Computed properties of Sr2Ga3Al4Si (P-4m2)

This crystal was built from Sr2Zn3Al4Si (P-4m2) by replacing Zn by Ga.

Method
Our DFT code relaxed the cell in r2SCAN, with our DFT code's soft PAW datasets, plane waves to 500 eV, Gaussian smearing of 0.1 eV. A copy was also relaxed with PBEsol (our DFT code) and the machine-learned potential MACE-MPA-0.

Computing times, on virtual CPUs of a shared AMD EPYC server
Method | k-points | One run
r2SCAN (our DFT code) | 8×8×3 | 60 s on 1 CPU
PBEsol (our DFT code) | 8×8×3 | 32 s on 1 CPU
mBEEF (VASP) | 8×8×3 | not given
r2SCAN+rVV10 (VASP) | 8×8×3 | not given
HSE06 (our DFT code) | 8×8×3 | 2.4 min on 6 CPUs
MACE-MPA-0 | n/a | under 1 s on 1 CPU
One run is the wall time to compute the 10-atom cell from scratch, at fixed geometry with those k-points, plus any analysis of its bands, orbitals and charges, which differs between methods.

The resistivity is only the part that phonons cause in a perfect, ordered crystal, by the Boltzmann equation with harmonic phonons and no thermal expansion. In tests, half of 74 compounds measured 1.1 to 2 times r2SCAN's value, or 1.2 to 2.1 times PBEsol's, in part from their defects. A quarter measured more, carbides often several times as much, and a few about a third less than was computed. The mean over directions is the inverse of the mean conductivity, and is near a polycrystal's value.

Structure
The crystal is tetragonal (P-4m2). Its primitive cell in fractional coordinates:
a, b, c = 4.45, 4.45, 10.648 Å; α, β, γ = 90°, 90°, 90°
Al 0.5 0.5 0.5
Al 0 0 0.5
Al 0 0.5 0.8755
Al 0.5 0 0.1245
Si 0.5 0.5 0
Ga 0 0 0
Ga 0 0.5 0.6356
Ga 0.5 0 0.3644
Sr 0 0.5 0.243
Sr 0.5 0 0.757

Stability
At 0 K, r2SCAN finds no imaginary vibration in a supercell of 180 atoms.

Properties
Property | r2SCAN | PBEsol | MACE-MPA-0
Formation energy (eV/atom) | −0.362 | −0.335 | −0.312
Volume per atom (Å³) | 21.09 | 20.67 | 21.34
Resistivity from phonons at 300 K (mean over directions), in μΩ cm | 24.8 | 23.0 | n/a
Bulk modulus (GPa) | n/a | 61 | 49

It has no band gap in r2SCAN. It has none in HSE06 either.